KYHf2S6 (Amm2)

The starting structure is that of BaTiO3 (R3m), with O replaced by S and Ti replaced by Hf and Ba replaced by equal parts of K and Y in one ordered arrangement.

How was it computed?
We optimised the atoms and lattice with plane-wave PBEsol in VASP, keeping the symmetry. We then ran the hybrid PBE0@PBE (GPAW) on the result. For comparison we relaxed it with the machine-learned potential MACE-MPA-0.

Computing times, on virtual CPUs of a shared server
Method | k-points | One run
PBEsol (VASP) | 6×6×3 | not given
SCAN (VASP) | 6×6×3 | not given
PBE0@PBE (GPAW) | 3×3×2 | 2.9 min on 2 CPUs
MACE-MPA-0 | n/a | under 1 s on 1 CPU
One run is the wall time to compute the 10-atom cell from scratch, at fixed geometry with those k-points, plus any analysis of its bands, orbitals and charges, which differs between methods.

A machine-learned potential finds that this structure, once disturbed, distorts and gains at least 143 meV per atom. The PBE0@PBE k-mesh misses a band edge, which was reached by a step of 0.31 eV along the PBEsol bands. The formation energy's elemental references include the S8 molecule.

Where are the atoms?
The crystal is orthorhombic (Amm2). Its primitive cell in POSCAR format:
KYHf2S6
1.0
3.5748 -3.4279 0.0073
3.5748 3.4279 0.0073
-0.0201 0 9.8134
S K Y Hf
6 1 1 2
Direct
0.0178 0.5482 0.2192
0.5482 0.0178 0.2192
0.503 0.503 0.4971
0.0178 0.5482 0.775
0.5482 0.0178 0.775
0.5188 0.5188 0.9971
0.9933 0.9933 0.4971
0.8878 0.8878 0.9971
0.5114 0.5114 0.2489
0.5114 0.5114 0.7453

What does the calculation predict?
Method | Band gap (eV) | Formation energy (eV/atom) | Volume per atom (Å³) | Harmonic-mean electron mass (m_e)
PBEsol | 0.62 | −1.542 | 24.05 | 0.486
PBE0@PBE | 2.31 | n/a | n/a | n/a
MACE-MPA-0 | n/a | −1.496 | 24.90 | n/a

In PBEsol the gap is indirect; the valence edge is mainly S p; the conduction edge is mainly Hf d.

What is known of its stability?
At 0 K, MACE-MPA-0 finds it unstable, with imaginary vibration at the zone centre (down to 67i cm⁻¹).